In2SeS (C2/m)

The starting structure is that of InSe (C2/m), with 1/2 of the Se replaced by S in one ordered arrangement.

How was it computed?
Quantum ESPRESSO relaxed the cell in PBE+D3(BJ), with PseudoDojo 0.4.1 norm-conserving PBE pseudopotentials, cutoffs of 80 Ry for the orbitals and 320 Ry for the density, and Gaussian smearing of 0.02 eV. That geometry also served for the hybrid PBE0@PBE (GPAW) and LAK (VASP).

Computing times, on virtual CPUs of a shared server
Method | k-points | One run
PBE+D3(BJ) (Quantum ESPRESSO) | 6×6×3 | 3.7 min on 8 CPUs
LAK (VASP) | 6×6×3 | not given
PBE0@PBE (GPAW) | 4×4×2 | not given
One run is the wall time to compute the 8-atom cell from scratch, at fixed geometry with those k-points, plus any analysis of its bands, orbitals and charges, which differs between methods.

The PBE0@PBE k-mesh misses a band edge, which was reached by a step of 0.44 eV along the PBE+D3(BJ) bands. The formation energy's elemental references include the S8 molecule. In PBE+D3(BJ), the conduction edge lies off the points of symmetry and was only roughly located, which at times puts the electron mass 10% or more off.

What does the calculation predict?
Property | Method and value
Band gap (eV) | PBE+D3(BJ) gives 0.53, PBE0@PBE gives 1.64, LAK gives 1.17
Formation energy (eV/atom) | PBE+D3(BJ) gives −0.536
Volume per atom (Å³) | PBE+D3(BJ) gives 24.31
Harmonic-mean electron mass (m_e) | PBE+D3(BJ) gives 0.244, LAK gives 0.275

In PBE+D3(BJ) the gap is indirect; the valence edge is mainly Se p and S p; the conduction edge is mainly In s and Se p. In GPAW, PBE+D3(BJ) gives a band gap of 0.63 eV.

What is known of its stability?
At 0 K, PBE+D3(BJ) in the program GPAW finds no imaginary vibration at the zone centre.

Where are the atoms?
data_In2SeS
_symmetry_space_group_name_H-M 'C2/m'
_symmetry_Int_Tables_number 12
_cell_length_a 11.884
_cell_length_b 4.056
_cell_length_c 8.712
_cell_angle_alpha 90
_cell_angle_beta 112.14
_cell_angle_gamma 90
loop_
_atom_site_label
_atom_site_fract_x
_atom_site_fract_y
_atom_site_fract_z
S1 0.652 0 0.3354
Se1 0.3465 0 0.1661
In1 0.1198 0 0.6142
In2 0.1136 0 0.1298